Relaxed structures: K2CdCl4

In K2CdCl4, one Cl atom in 16 (next to 2 Cd) was replaced by Se or Br. All runs used one cell of 28 atoms, in which the atoms and the lattice relaxed.

K2CdCl4 (C2/m), relaxed in r2SCAN:
{"group": "C2/m", "cell": {"a": 12.936, "b": 4.031, "c": 8.283, "beta": 117.94}, "sites": [["Cd", "2a", 0, 0, 0], ["Cl", "4i", 0.0549, 0, 0.3417], ["Cl", "4i", 0.1531, 0.5, 0.0626], ["K", "4i", 0.154, 0.5, 0.6784]]}

Se substituting for Cl (next to 2 Cd) in K2CdCl4 (C2/m), 1 in 16, spin-polarized, relaxed in r2SCAN:
28
Lattice="6.4116 6.0832 -0.0056 -3.8071 4.0372 7.4154 2.5841 -6.0752 7.4244" pbc="T T T"
Cd -0.003 0.01 0.032
Cl 1.766 2.022 0.409
K 2.993 4.038 2.548
Cl 5.872 6.12 2.571
Cl 3.18 -2.023 4.863
Cl 3.142 2.014 4.929
Cl 3.193 6.101 4.881
K 5.718 0.107 4.954
K 5.811 4.089 5.028
K -0.605 1.998 5.073
Cl 0.891 -0.028 6.997
Cl 7.283 2.082 6.955
Cl 0.865 4.008 6.975
Cd 2.617 -2.03 7.386
Cd 2.589 2.017 7.446
Cd 2.569 6.069 7.462
Cl 4.381 -0.027 7.853
Cl -2.019 1.998 7.912
Cl 4.302 4.078 7.88
K -0.6 -0.016 9.803
K 5.825 2.026 9.789
K -0.643 4.034 9.8
Cl 2.105 -2.063 9.94
Cl 2.043 2 9.95
Cl 1.926 6.112 9.981
Cl -0.601 -2.057 12.283
K 1.928 -0.108 12.379
Se 3.519 2.038 14.183

Se substituting for Cl (next to 2 Cd) in K2CdCl4 (C2/m), 1 in 16, spin-polarized, relaxed in PBEsol:
28
Lattice="6.281 6.0504 0.0109 -3.6843 3.9878 7.3659 2.55 -6.0416 7.4223" pbc="T T T"
Cl 1.741 1.993 0.391
K 2.95 4.004 2.54
Cl 5.757 6.094 2.599
Cl 3.147 -2.02 4.851
K 5.681 0.094 4.932
Cl 3.123 2 4.928
Cl 3.08 6.085 4.867
K 5.731 4.068 5.028
K -0.581 1.983 5.055
Cl 0.908 -0.034 6.982
Cl 7.141 2.079 6.978
Cl 0.862 3.956 6.982
Cd 2.607 -2.032 7.37
Cd 2.582 1.99 7.418
Cd 8.798 0.016 7.469
Cd 2.517 6.02 7.462
Cl 4.371 -0.071 7.805
Cl 4.254 4.063 7.836
Cl -1.946 1.961 7.866
K -0.548 -0.036 9.765
K 5.695 2.01 9.783
K -0.629 3.982 9.778
Cl 2.099 -2.06 9.91
Cl 2.102 1.951 9.911
Cl 1.943 6.049 9.972
Cl -0.545 -2.057 12.239
K 1.99 -0.13 12.335
Se 3.478 2.006 14.171

Br substituting for Cl (next to 2 Cd) in K2CdCl4 (C2/m), 1 in 16, relaxed in r2SCAN:
28
Lattice="6.5807 6.0703 -0.0089 -3.923 4.0437 7.2938 2.6535 -6.0688 7.2872" pbc="T T T"
Cd 0.033 0.032 0.001
Cl 1.757 2.031 0.462
K 3.217 4.05 2.404
Cl 5.973 6.087 2.486
Cl 3.285 -2.014 4.791
Cl 3.281 2.018 4.807
Cl 3.371 6.059 4.815
K 5.843 0.056 4.928
K 5.946 4.052 4.939
K -0.639 2.012 4.973
Cl 0.901 -0.009 6.823
Cl 7.497 2.032 6.788
Cl 0.919 4.043 6.798
Cd 2.656 -2.015 7.273
Cd 2.64 2.019 7.299
Cd 2.695 6.035 7.297
Cl 4.388 0.017 7.774
Cl -2.157 2.017 7.777
Cl 4.415 4.023 7.771
K -0.623 -0.005 9.618
K 6.015 2.013 9.606
K -0.617 4.048 9.599
Cl 2.043 -2.04 9.763
Cl 1.971 2.027 9.773
Cl 2.011 6.065 9.778
Cl -0.572 -2.024 12.089
K 1.945 -0.047 12.203
Br 3.507 2.027 14.088

Br substituting for Cl (next to 2 Cd) in K2CdCl4 (C2/m), 1 in 16, relaxed in PBEsol:
28
Lattice="6.6672 6.0202 0.0056 -3.9589 4.0105 7.1508 2.7051 -6.0196 7.1592" pbc="T T T"
Cd 0.032 0.035 0.006
Cl 1.751 2.017 0.503
K 3.313 4.02 2.343
Cl 5.975 6.036 2.444
Cl 3.417 -2 4.72
Cl 3.411 2.005 4.735
Cl 3.487 6.009 4.746
K 5.909 0.053 4.876
K -0.676 1.998 4.908
K 6.003 4.017 4.89
Cl 0.964 -0.007 6.649
Cl 7.643 2.016 6.638
Cl 0.98 4.008 6.631
Cd 2.706 -2 7.144
Cd 2.698 1.999 7.168
Cd 2.742 5.983 7.172
Cl 4.435 0.011 7.681
Cl -2.204 2.002 7.674
Cl 4.457 3.991 7.682
K -0.572 -0.005 9.407
K 6.136 1.995 9.416
K -0.566 4.014 9.39
Cl 2.006 -2.021 9.576
Cl 1.957 2.008 9.585
Cl 1.985 6.016 9.594
Cl -0.497 -2.009 11.877
K 1.968 -0.047 12.011
Br 3.621 2.007 13.793

Br substituting for Cl (next to 2 Cd) in K2CdCl4 (C2/m), 1 in 16, relaxed in HSE06:
28
Lattice="6.9033 6.1137 -0.0015 -4.108 4.0734 7.1889 2.7924 -6.1129 7.1894" pbc="T T T"
Cd 0.033 0.038 0.009
Cl 1.774 2.046 0.545
K 3.459 4.082 2.327
Cl 6.153 6.132 2.43
Cl 3.559 -2.029 4.76
Cl 3.556 2.036 4.772
Cl 3.628 6.1 4.784
K 6.09 0.052 4.916
K 6.186 4.08 4.925
K -0.734 2.028 4.955
Cl 1.023 -0.006 6.64
Cl 7.94 2.05 6.623
Cl 1.042 4.067 6.621
Cd 2.79 -2.029 7.176
Cd 2.784 2.03 7.196
Cd 2.83 6.073 7.204
Cl 4.546 0.012 7.752
Cl -2.327 2.033 7.754
Cl 4.569 4.057 7.75
K -0.581 -0.004 9.432
K 6.364 2.029 9.431
K -0.571 4.076 9.411
Cl 2.035 -2.05 9.599
Cl 1.985 2.039 9.603
Cl 2.019 6.106 9.618
Cl -0.499 -2.037 11.958
K 2.002 -0.045 12.087
Br 3.776 2.039 13.807
